Relaxed structures: Ni2CuAl

The amount of Ag in Ni2CuAl was varied, by putting it in place of one Ni atom (next to 3 Al and 9 Ni) in cells of 32 and 8 atoms. In each cell the atoms and the lattice relaxed.

Ag substituting for Ni (next to 3 Al and 9 Ni) in Ni2CuAl (R-3m), 6.25% Ag, spin-polarized, relaxed in r2SCAN:
{"group": "R3m", "cell": {"a": 5.227, "c": 48.259}, "sites": [["Ag", "3a", 0, 0, 0.2474], ["Al", "3a", 0, 0, 0.3778], ["Al", "3a", 0, 0, 0.6225], ["Al", "9b", 0.0051, 0.5026, 0.6244], ["Al", "9b", 0.1667, 0.3334, 0.7113], ["Cu", "3a", 0, 0, 0.0012], ["Cu", "3a", 0, 0, 0.4982], ["Cu", "9b", 0.001, 0.5005, 0.4995], ["Cu", "9b", 0.1674, 0.3349, 0.3341], ["Ni", "3a", 0, 0, 0.1249], ["Ni", "3a", 0, 0, 0.7509], ["Ni", "3a", 0, 0, 0.8747], ["Ni", "9b", 0.1668, 0.3336, 0.0841], ["Ni", "9b", 0.168, 0.336, 0.458], ["Ni", "9b", 0.1682, 0.3363, 0.5831], ["Ni", "9b", 0.1762, 0.3523, 0.2063]]}

Ag substituting for Ni (next to 3 Al and 9 Ni) in Ni2CuAl (R-3m), 6.25% Ag, spin-polarized, relaxed in PBEsol:
{"group": "R3m", "cell": {"a": 5.21, "c": 48.058}, "sites": [["Ag", "3a", 0, 0, 0.2474], ["Al", "3a", 0, 0, 0.3779], ["Al", "3a", 0, 0, 0.6224], ["Al", "9b", 0, 0.5, 0.378], ["Al", "9b", 0.005, 0.5025, 0.6243], ["Cu", "3a", 0, 0, 0.0012], ["Cu", "3a", 0, 0, 0.4983], ["Cu", "9b", 0.0012, 0.5006, 0.4994], ["Cu", "9b", 0.1674, 0.3349, 0.3341], ["Ni", "3a", 0, 0, 0.1251], ["Ni", "3a", 0, 0, 0.7509], ["Ni", "3a", 0, 0, 0.8746], ["Ni", "9b", 0.1668, 0.3335, 0.0843], ["Ni", "9b", 0.1676, 0.3353, 0.4582], ["Ni", "9b", 0.1679, 0.3358, 0.5828], ["Ni", "9b", 0.1747, 0.3493, 0.2063]]}

Ag substituting for Ni (next to 3 Al and 9 Ni) in Ni2CuAl (R-3m), 25% Ag, spin-polarized, relaxed in r2SCAN:
8
Lattice="1.3348 2.3119 0 -1.3348 2.3119 0 0 -1.5413 16.476" pbc="T T T"
Al 0 1.541 1.886
Ag 0 3.083 4.251
Ni 0 0 6.477
Cu 0 1.541 8.409
Ni 0 3.083 10.368
Ni 0 0 12.285
Al 0 1.541 14.186
Cu 0 3.083 16.281

Ag substituting for Ni (next to 3 Al and 9 Ni) in Ni2CuAl (R-3m), 25% Ag, spin-polarized, relaxed in PBEsol:
8
Lattice="1.3287 2.3014 0 -1.3287 2.3014 0 0 -1.5343 16.3733" pbc="T T T"
Al 0 1.534 1.89
Ag 0 3.069 4.225
Ni 0 0 6.426
Cu 0 1.534 8.349
Ni 0 3.069 10.29
Ni 0 0 12.216
Al 0 1.534 14.097
Cu 0 3.069 16.186
